Relaxed structures: FeIr2

Films of FeIr2 with (100) faces were cut to different thicknesses. Each has the bulk's composition, and bare surfaces. Indices refer to the conventional cell of the ordered crystal (C2/m). On the hexagonal axes of the simpler crystal in which Fe and Ir aren't told apart, (100) is of the type {10-12}. The in-plane lattice was held at the bulk's, and all atoms relaxed.

The (100) surface of FeIr2 (C2/m), 4.7 Å film, spin-polarized, not the ground state, relaxed in PBEsol:
6
Lattice="2.6839 0 0 0 6.2443 0 0 0 16.499" pbc="T T F"
Ir 0 1.483 6.634
Ir 0 5.219 7.035
Fe 1.342 3.187 7.866
Fe 1.342 0.609 8.633
Ir 0 4.822 9.464
Ir 0 2.314 9.865

The (100) surface of FeIr2 (C2/m), 4.7 Å film, spin-polarized, not the ground state, relaxed in r2SCAN (doubtful):
6
Lattice="2.7068 0 0 0 6.3765 0 0 0 16.499" pbc="T T F"
Ir 0 1.397 6.586
Ir 0 5.281 7.04
Fe 1.353 3.196 7.773
Fe 1.353 0.681 8.726
Ir 0 4.972 9.459
Ir 0 2.479 9.913

The (100) surface of FeIr2 (C2/m), 9.3 Å film, spin-polarized, not the ground state, relaxed in PBEsol:
12
Lattice="2.6839 0 0 0 6.2443 0 0 0 21.1615" pbc="T T F"
Ir 0 1.525 6.604
Ir 0 5.205 7.037
Fe 1.342 3.203 7.885
Fe 1.342 0.631 8.519
Ir 0 4.841 9.529
Ir 0 2.258 10.006
Ir 1.342 0.314 11.156
Ir 1.342 3.976 11.632
Fe 0 1.941 12.642
Fe 0 5.614 13.277
Ir 1.342 3.612 14.125
Ir 1.342 1.047 14.558

The (100) surface of FeIr2 (C2/m), 14.0 Å film, spin-polarized, not the ground state, relaxed in PBEsol:
18
Lattice="2.6839 0 0 0 6.2443 0 0 0 25.824" pbc="T T F"
Ir 0 1.523 6.614
Ir 0 5.201 7.033
Fe 1.342 3.201 7.897
Fe 1.342 0.623 8.53
Ir 0 4.843 9.523
Ir 0 2.256 10.012
Ir 1.342 0.309 11.168
Ir 1.342 3.957 11.634
Fe 0 1.94 12.645
Fe 0 5.653 13.179
Ir 1.342 3.636 14.19
Ir 1.342 1.04 14.656
Ir 0 5.337 15.811
Ir 0 2.75 16.301
Fe 1.342 0.726 17.294
Fe 1.342 4.392 17.927
Ir 0 2.392 18.791
Ir 0 6.069 19.21

The (100) surface of FeIr2 (C2/m), 14.0 Å film, spin-polarized, not the ground state, relaxed in r2SCAN (doubtful):
18
Lattice="2.7068 0 0 0 6.3765 0 0 0 25.824" pbc="T T F"
Ir 0 1.59 6.496
Ir 0 5.392 6.959
Fe 1.353 3.351 7.746
Fe 1.353 0.677 8.464
Ir 0 4.934 9.477
Ir 0 2.334 9.984
Ir 1.353 0.349 11.092
Ir 1.353 4.101 11.599
Fe 0 2.037 12.606
Fe 0 5.717 13.218
Ir 1.353 3.653 14.225
Ir 1.353 1.028 14.731
Ir 0 5.42 15.84
Ir 0 2.82 16.347
Fe 1.353 0.7 17.36
Fe 1.353 4.402 18.078
Ir 0 2.361 18.865
Ir 0 6.164 19.328

The (100) surface of FeIr2 (C2/m), 18.6 Å film, spin-polarized, not the ground state, relaxed in PBEsol:
24
Lattice="2.6839 0 0 0 6.2443 0 0 0 30.4864" pbc="T T F"
Ir 0 1.523 6.608
Ir 0 5.203 7.03
Fe 1.342 3.201 7.893
Fe 1.342 0.622 8.525
Ir 0 4.838 9.519
Ir 0 2.253 10.011
Ir 1.342 0.305 11.164
Ir 1.342 3.954 11.632
Fe 0 1.938 12.646
Fe 0 5.643 13.187
Ir 1.342 3.644 14.186
Ir 1.342 1.04 14.662
Ir 0 5.329 15.825
Ir 0 2.725 16.3
Fe 1.342 0.726 17.3
Fe 1.342 4.431 17.841
Ir 0 2.415 18.854
Ir 0 6.064 19.322
Ir 1.342 4.116 20.475
Ir 1.342 1.531 20.967
Fe 0 5.747 21.961
Fe 0 3.168 22.594
Ir 1.342 1.166 23.457
Ir 1.342 4.846 23.878

The (100) surface of FeIr2 (C2/m), 18.6 Å film, spin-polarized, not the ground state, relaxed in r2SCAN (doubtful):
24
Lattice="2.7068 0 0 0 6.3765 0 0 0 30.4864" pbc="T T F"
Ir 0 1.62 6.454
Ir 0 5.421 6.915
Fe 1.353 3.381 7.705
Fe 1.353 0.702 8.421
Ir 0 4.96 9.435
Ir 0 2.357 9.941
Ir 1.353 0.375 11.052
Ir 1.353 4.125 11.553
Fe 0 2.068 12.567
Fe 0 5.745 13.171
Ir 1.353 3.691 14.174
Ir 1.353 1.06 14.683
Ir 0 5.444 15.803
Ir 0 2.813 16.312
Fe 1.353 0.759 17.316
Fe 1.353 4.436 17.92
Ir 0 2.379 18.934
Ir 0 6.129 19.435
Ir 1.353 4.146 20.545
Ir 1.353 1.544 21.052
Fe 0 5.802 22.066
Fe 0 3.123 22.782
Ir 1.353 1.082 23.571
Ir 1.353 4.884 24.032
